Relaxed structures: CuGaW2O8

In CuGaW2O8, one Ga atom in 4 was replaced by Zn or Sn. All runs used one cell of 48 atoms, in which the atoms and the lattice relaxed.

CuGaW2O8 (C2/c), relaxed in r2SCAN+D3(BJ)-ATM:
{"group": "C2/c", "cell": {"a": 9.189, "b": 11.34, "c": 4.907, "beta": 90.58}, "sites": [["Cu", "4e", 0, 0.1614, 0.25], ["Ga", "4e", 0, 0.333, 0.75], ["O", "8f", 0.1178, 0.3179, 0.0825], ["O", "8f", 0.1213, 0.1954, 0.6081], ["O", "8f", 0.1351, 0.4401, 0.5774], ["O", "8f", 0.1434, 0.0489, 0.0579], ["W", "8f", 0.2489, 0.0902, 0.7454]]}

Zn substituting for Ga in CuGaW2O8 (C2/c), 1 in 4, spin-polarized, relaxed in r2SCAN:
{"group": "C2", "cell": {"a": 13.363, "b": 11.408, "c": 9.24, "beta": 132.75}, "sites": [["Cu", "2a", 0, 0.2869, 0], ["Cu", "2b", 0, 0.7872, 0.5], ["Cu", "4c", 0.2496, 0.9613, 0.2478], ["Ga", "2b", 0, 0.2912, 0.5], ["Ga", "4c", 0.2493, 0.4596, 0.2488], ["O", "4c", 0.0716, 0.4315, 0.691], ["O", "4c", 0.0768, 0.9331, 0.2011], ["O", "4c", 0.0835, 0.4437, 0.2026], ["O", "4c", 0.0847, 0.943, 0.7025], ["O", "4c", 0.0862, 0.1859, 0.7217], ["O", "4c", 0.09, 0.6804, 0.2319], ["O", "4c", 0.097, 0.1728, 0.2412], ["O", "4c", 0.0971, 0.6748, 0.7421], ["O", "4c", 0.1511, 0.0759, 0.0063], ["O", "4c", 0.1539, 0.5736, 0.5145], ["O", "4c", 0.1629, 0.5659, 0.0266], ["O", "4c", 0.1637, 0.0655, 0.5292], ["O", "4c", 0.165, 0.3056, 0.5455], ["O", "4c", 0.1748, 0.8112, 0.0532], ["O", "4c", 0.1749, 0.3185, 0.0573], ["O", "4c", 0.1787, 0.8193, 0.5586], ["W", "4c", 0.0014, 0.536, 0.7488], ["W", "4c", 0.0036, 0.0344, 0.2527], ["W", "4c", 0.246, 0.2164, 0.9972], ["W", "4c", 0.247, 0.7147, 0.4984], ["Zn", "2a", 0, 0.7886, 0]]}

Zn substituting for Ga in CuGaW2O8 (C2/c), 1 in 4, spin-polarized, relaxed in PBEsol:
{"group": "C2", "cell": {"a": 13.344, "b": 11.371, "c": 9.211, "beta": 132.7}, "sites": [["Cu", "2a", 0, 0.2892, 0], ["Cu", "2b", 0, 0.7902, 0.5], ["Cu", "4c", 0.2496, 0.959, 0.2482], ["Ga", "2b", 0, 0.2912, 0.5], ["Ga", "4c", 0.2495, 0.4596, 0.249], ["O", "4c", 0.0722, 0.4316, 0.6907], ["O", "4c", 0.0771, 0.9333, 0.2], ["O", "4c", 0.083, 0.4431, 0.2021], ["O", "4c", 0.0839, 0.9425, 0.7018], ["O", "4c", 0.0864, 0.1849, 0.7225], ["O", "4c", 0.0899, 0.6798, 0.2316], ["O", "4c", 0.0947, 0.6758, 0.738], ["O", "4c", 0.0947, 0.174, 0.2374], ["O", "4c", 0.1536, 0.0747, 0.0105], ["O", "4c", 0.1561, 0.5728, 0.5177], ["O", "4c", 0.163, 0.5667, 0.0259], ["O", "4c", 0.1636, 0.0664, 0.5284], ["O", "4c", 0.1658, 0.3063, 0.5462], ["O", "4c", 0.1746, 0.8114, 0.0532], ["O", "4c", 0.1749, 0.3182, 0.0581], ["O", "4c", 0.1776, 0.8188, 0.5585], ["W", "4c", 0.0009, 0.537, 0.7475], ["W", "4c", 0.0029, 0.0356, 0.2507], ["W", "4c", 0.2468, 0.2153, 0.9986], ["W", "4c", 0.2474, 0.7135, 0.4996], ["Zn", "2a", 0, 0.7887, 0]]}

Zn substituting for Ga in CuGaW2O8 (C2/c), 1 in 4, spin-polarized, relaxed in r2SCAN+D3(BJ)-ATM:
{"group": "C2", "cell": {"a": 13.35, "b": 11.374, "c": 9.218, "beta": 132.76}, "sites": [["Cu", "2a", 0, 0.2874, 0], ["Cu", "2b", 0, 0.7877, 0.5], ["Cu", "4c", 0.2496, 0.9609, 0.2479], ["Ga", "2b", 0, 0.2913, 0.5], ["Ga", "4c", 0.2494, 0.4595, 0.2488], ["O", "4c", 0.0717, 0.4312, 0.691], ["O", "4c", 0.0768, 0.9327, 0.2011], ["O", "4c", 0.0834, 0.4433, 0.2024], ["O", "4c", 0.0846, 0.9426, 0.7024], ["O", "4c", 0.0862, 0.1856, 0.7214], ["O", "4c", 0.09, 0.6802, 0.2316], ["O", "4c", 0.0966, 0.675, 0.7411], ["O", "4c", 0.0966, 0.1729, 0.2402], ["O", "4c", 0.1515, 0.0757, 0.0073], ["O", "4c", 0.1544, 0.5734, 0.5154], ["O", "4c", 0.163, 0.5662, 0.0268], ["O", "4c", 0.1637, 0.0657, 0.5294], ["O", "4c", 0.165, 0.306, 0.5455], ["O", "4c", 0.1748, 0.8117, 0.0534], ["O", "4c", 0.1748, 0.3188, 0.0572], ["O", "4c", 0.1787, 0.8196, 0.5586], ["W", "4c", 0.0013, 0.536, 0.7486], ["W", "4c", 0.0034, 0.0343, 0.2524], ["W", "4c", 0.2462, 0.2164, 0.9974], ["W", "4c", 0.2471, 0.7148, 0.4986], ["Zn", "2a", 0, 0.7887, 0]]}

Sn substituting for Ga in CuGaW2O8 (C2/c), 1 in 4, relaxed in r2SCAN:
{"group": "C2", "cell": {"a": 13.438, "b": 11.414, "c": 9.285, "beta": 132.68}, "sites": [["Cu", "2a", 0, 0.2869, 0], ["Cu", "2b", 0, 0.7864, 0.5], ["Cu", "4c", 0.2459, 0.4662, 0.746], ["Ga", "2b", 0, 0.2903, 0.5], ["Ga", "4c", 0.2479, 0.4591, 0.2478], ["O", "4c", 0.0697, 0.4297, 0.6899], ["O", "4c", 0.0744, 0.9343, 0.1983], ["O", "4c", 0.0837, 0.4437, 0.2027], ["O", "4c", 0.0853, 0.184, 0.7215], ["O", "4c", 0.0853, 0.9417, 0.7017], ["O", "4c", 0.0901, 0.6821, 0.23], ["O", "4c", 0.0953, 0.1737, 0.2378], ["O", "4c", 0.0961, 0.6744, 0.7408], ["O", "4c", 0.1528, 0.0757, 0.0078], ["O", "4c", 0.1539, 0.5757, 0.5104], ["O", "4c", 0.1613, 0.5655, 0.0256], ["O", "4c", 0.1621, 0.0644, 0.5278], ["O", "4c", 0.1654, 0.3039, 0.5466], ["O", "4c", 0.1759, 0.81, 0.0545], ["O", "4c", 0.1775, 0.3186, 0.0608], ["O", "4c", 0.1797, 0.8199, 0.5593], ["Sn", "2a", 0, 0.7939, 0], ["W", "4c", 0.0009, 0.0365, 0.2562], ["W", "4c", 0.002, 0.5345, 0.7492], ["W", "4c", 0.2449, 0.213, 0.0017], ["W", "4c", 0.2484, 0.2145, 0.4924]]}

Sn substituting for Ga in CuGaW2O8 (C2/c), 1 in 4, relaxed in PBEsol:
{"group": "C2", "cell": {"a": 13.407, "b": 11.384, "c": 9.27, "beta": 132.6}, "sites": [["Cu", "2a", 0, 0.2898, 0], ["Cu", "2b", 0, 0.7895, 0.5], ["Cu", "4c", 0.2459, 0.4628, 0.7461], ["Ga", "2b", 0, 0.2903, 0.5], ["Ga", "4c", 0.2477, 0.4596, 0.2478], ["O", "4c", 0.0705, 0.4304, 0.6892], ["O", "4c", 0.0764, 0.9353, 0.1999], ["O", "4c", 0.0831, 0.4434, 0.2027], ["O", "4c", 0.0852, 0.9419, 0.7021], ["O", "4c", 0.0857, 0.1836, 0.7226], ["O", "4c", 0.0913, 0.6807, 0.233], ["O", "4c", 0.0924, 0.1749, 0.2335], ["O", "4c", 0.0937, 0.676, 0.7373], ["O", "4c", 0.1551, 0.0739, 0.0121], ["O", "4c", 0.1562, 0.5741, 0.5153], ["O", "4c", 0.1609, 0.5667, 0.0244], ["O", "4c", 0.1621, 0.065, 0.5267], ["O", "4c", 0.1658, 0.3038, 0.5464], ["O", "4c", 0.1763, 0.3178, 0.061], ["O", "4c", 0.1778, 0.8109, 0.0553], ["O", "4c", 0.1788, 0.819, 0.56], ["Sn", "2a", 0, 0.7931, 0], ["W", "4c", 0.0003, 0.038, 0.254], ["W", "4c", 0.0013, 0.5361, 0.747], ["W", "4c", 0.2452, 0.2116, 0.0031], ["W", "4c", 0.2479, 0.2129, 0.4904]]}

Sn substituting for Ga in CuGaW2O8 (C2/c), 1 in 4, relaxed in r2SCAN+D3(BJ)-ATM:
{"group": "C2", "cell": {"a": 13.417, "b": 11.385, "c": 9.262, "beta": 132.68}, "sites": [["Cu", "2a", 0, 0.2876, 0], ["Cu", "2b", 0, 0.7869, 0.5], ["Cu", "4c", 0.246, 0.4655, 0.7461], ["Ga", "2b", 0, 0.2904, 0.5], ["Ga", "4c", 0.2479, 0.4591, 0.2479], ["O", "4c", 0.0699, 0.4293, 0.6899], ["O", "4c", 0.0747, 0.9341, 0.1985], ["O", "4c", 0.0836, 0.4433, 0.2027], ["O", "4c", 0.0853, 0.9414, 0.7017], ["O", "4c", 0.0853, 0.1838, 0.7214], ["O", "4c", 0.0901, 0.6818, 0.2298], ["O", "4c", 0.0949, 0.1739, 0.2368], ["O", "4c", 0.0958, 0.6744, 0.7399], ["O", "4c", 0.1531, 0.0756, 0.0087], ["O", "4c", 0.1542, 0.5756, 0.5112], ["O", "4c", 0.1613, 0.5658, 0.0257], ["O", "4c", 0.1622, 0.0648, 0.528], ["O", "4c", 0.1655, 0.3043, 0.5467], ["O", "4c", 0.1757, 0.8104, 0.0542], ["O", "4c", 0.1774, 0.319, 0.0607], ["O", "4c", 0.1795, 0.8202, 0.5591], ["Sn", "2a", 0, 0.7938, 0], ["W", "4c", 0.0008, 0.0364, 0.2559], ["W", "4c", 0.0019, 0.5344, 0.7489], ["W", "4c", 0.245, 0.213, 0.002], ["W", "4c", 0.2483, 0.2145, 0.492]]}

Sn substituting for Ga in CuGaW2O8 (C2/c), 1 in 4, relaxed in HSE06:
{"group": "C2", "cell": {"a": 13.483, "b": 11.514, "c": 9.369, "beta": 132.91}, "sites": [["Cu", "2a", 0, 0.2752, 0], ["Cu", "2b", 0, 0.7768, 0.5], ["Cu", "4c", 0.2461, 0.4765, 0.7469], ["Ga", "2b", 0, 0.2898, 0.5], ["Ga", "4c", 0.2476, 0.4589, 0.2474], ["O", "4c", 0.0651, 0.4294, 0.6896], ["O", "4c", 0.0701, 0.9341, 0.1981], ["O", "4c", 0.0843, 0.4478, 0.2028], ["O", "4c", 0.0845, 0.1846, 0.7211], ["O", "4c", 0.086, 0.9443, 0.7017], ["O", "4c", 0.0895, 0.684, 0.2288], ["O", "4c", 0.0998, 0.1698, 0.2475], ["O", "4c", 0.0998, 0.6713, 0.7496], ["O", "4c", 0.1487, 0.0791, 0.9988], ["O", "4c", 0.1498, 0.5794, 0.5013], ["O", "4c", 0.1616, 0.5642, 0.0256], ["O", "4c", 0.1622, 0.0632, 0.5284], ["O", "4c", 0.1647, 0.3004, 0.5467], ["O", "4c", 0.1766, 0.807, 0.0557], ["O", "4c", 0.1813, 0.3184, 0.0617], ["O", "4c", 0.1847, 0.8203, 0.5602], ["Sn", "2a", 0, 0.7954, 0], ["W", "4c", 0.002, 0.0354, 0.2601], ["W", "4c", 0.0033, 0.5339, 0.753], ["W", "4c", 0.2435, 0.2141, 0.9982], ["W", "4c", 0.25, 0.2154, 0.4967]]}
